Crystal record: TiSnTe4 (P-3m1)

TiSnTe4 was built from VSnSe4 (P-3m1; itself made from SnSe2 by substitution) by replacing Se by Te, then replacing V by Ti.

Method
Structure relaxed by PBE+D3(BJ) in the program VASP.

Computing times, on virtual CPUs of a shared server
Method | k-points | One run
PBE+D3(BJ) (VASP) | 9×9×1 | 3.3 min on 2 CPUs
One run is the wall time to compute the 12-atom cell from scratch, at fixed geometry with those k-points, plus any analysis of its bands, orbitals and charges, which differs between methods.

The density of states is a broadened average over interpolated bands, and can be 20% or more from the value at the Fermi level itself.

Properties
Formation energy (eV/atom): PBE+D3(BJ) gives −0.368
Volume per atom (Å³): PBE+D3(BJ) gives 27.92
Density of states within 0.4 eV of E_F (states/eV per atom): PBE+D3(BJ) gives 0.58

It has no band gap in PBE+D3(BJ), and the states at the Fermi level are mainly Te p and Ti d.

Structure
The crystal is trigonal (P-3m1). Its primitive cell in POSCAR format:
TiSnTe4
1.0
1.9448 3.3685 0
1.9448 -3.3685 0
0 0 -25.5733
Ti Te Sn
2 8 2
Direct
0 0 0.8795
0 0 0.1205
0.6667 0.3333 0.8154
0.3333 0.6667 0.7015
0.6667 0.3333 0.0559
0.3333 0.6667 0.9441
0.6667 0.3333 0.2985
0.3333 0.6667 0.1846
0.6667 0.3333 0.5517
0.3333 0.6667 0.4483
0 0 0.6278
0 0 0.3722